GeSi4C7 (P-6)

The starting structure is that of C (P6_3/mmc), with 1/3 of the C replaced by Si and 1/12 of the C replaced by Ge in one ordered arrangement.

Structure relaxed by PBE+D3(BJ) in the program GPAW. Also run on that structure: the hybrid HSE06@PBE (GPAW). Relaxed separately: the machine-learned potential PET-MAD-S 1.6+D3(BJ).

Computing times, on virtual CPUs of a shared server
Method | k-points | One run
PBE+D3(BJ) (GPAW) | 6×6×4 | 85 s on 2 CPUs
GLLB-SC (GPAW) | 6×6×4 | 91 s on 2 CPUs
HSE06@PBE (GPAW) | 3×3×2 | 49 s on 2 CPUs
PET-MAD-S 1.6+D3(BJ) | n/a | under 1 s on 1 CPU
One run is the wall time to compute the 12-atom cell from scratch, at fixed geometry with those k-points, plus any analysis of its bands, orbitals and charges, which differs between methods.

A machine-learned potential finds that this structure, once disturbed, distorts and gains at least 5 meV per atom. The formation energy's elemental references include diamond-cubic C.

Property | PBE+D3(BJ) | HSE06@PBE | PET-MAD-S 1.6+D3(BJ)
Band gap (eV) | 0.27 | 0.79 | n/a
Formation energy (eV/atom) | 0.441 | n/a | 0.390
Volume per atom (Å³) | 12.85 | n/a | 13.79
Bulk modulus (GPa) | 104 | n/a | 101
Shear modulus (GPa) | 60 | n/a | 57

The PBE+D3(BJ) gap is so narrow that the bands may be crossed or inverted. The tight-binding model GFN1-xTB disagrees on the volume per atom, giving 15.06 Å³. GLLB-SC in the program GPAW disagrees on the band gap, giving 1.05 eV.

At 0 K, PBE+D3(BJ) finds it unstable, with imaginary vibration at the zone centre (down to 91i cm⁻¹). In PBE+D3(BJ) it is unstable against its elements.

Hexagonal, P-6 (No. 174), with a = 5.229 Å, c = 6.512 Å
C 1f (2/3, 1/3, 1/2), 3j (0.2876, 0.2731, 0), 1a (0, 0, 0), 1b (0, 0, 1/2), 1d (1/3, 2/3, 1/2)
Si 1e (2/3, 1/3, 0), 3k (0.3317, 0.0005, 1/2)
Ge 1c (1/3, 2/3, 0)